Monoclinic MgLi2SiSeS3 from first principles

MgLi2SiSeS3 was derived from MgCu2SiS4 (I-42m) by replacing Cu by Li, then replacing 25% of the S by Se in an ordered pattern.

VASP relaxed the cell in PBEsol, with PBE PAW potentials (Li_sv, Mg, Si, S, Se), a 520 eV cutoff, Gaussian smearing of 0.02 eV. A copy was also relaxed with the hybrid HSE06 (VASP) and the machine-learned potential PET-OMat-S.

Computing times, on virtual CPUs of a shared Intel Xeon server
Method | k-points | One run
PBEsol (VASP) | 6×6×6 | not given
TASK (GPAW) | 6×6×6 | 3.7 min on 2 CPUs
RS-DDH (VASP) | 3×3×3 | not given
HSE06 (VASP) | 3×3×3 | not given
PET-OMat-S | n/a | under 1 s on 1 CPU
One run is the wall time to compute the 8-atom cell from scratch, at fixed geometry with those k-points, plus any analysis of its bands, orbitals and charges, which differs between methods. One run of RS-DDH (VASP) leaves out the run for its permittivity. Semilocal runs correct the energies, forces and stresses of HSE06 (VASP) for a coarse k-mesh, and a single run's time leaves them out.

The formation energy's elemental references include the S8 molecule. The HSE06 k-mesh is coarse, which can put its gap about 0.05 eV off.

The crystal is monoclinic (Cm). Its primitive cell in POSCAR format:
MgLi2SiSeS3
1.0
-2.7644 2.7644 5.556
2.7127 -2.7127 5.5055
2.7335 2.6818 -5.5308
Mg Si Se S Li
1 1 1 3 2
Direct
0.9982 0.0092 0
0.5088 0.4969 0
0.1523 0.5995 0
0.3978 0.397 0.5547
0.6132 0.1585 0
0.8431 0.8422 0.4453
0.2564 0.7613 0.526
0.7304 0.2353 0.474

Band gap (eV): PBEsol gives 2.82, HSE06 gives 3.97
Formation energy (eV/atom): PBEsol gives −1.114, HSE06 gives −1.220, PET-OMat-S gives −1.119
Volume per atom (Å³): PBEsol gives 20.50, HSE06 gives 20.72, PET-OMat-S gives 21.16
Mean static permittivity: PBEsol gives 7.1
Bulk modulus (GPa): PBEsol gives 44, PET-OMat-S gives 42
Harmonic-mean electron mass (m_e): PBEsol gives 0.398, HSE06 gives 0.457

In PBEsol the gap is indirect; the valence edge is mainly Se p and S p. In GPAW, PBEsol gives a harmonic-mean electron mass of 0.344 m_e.

At 0 K, PBEsol finds no imaginary vibration at the zone centre.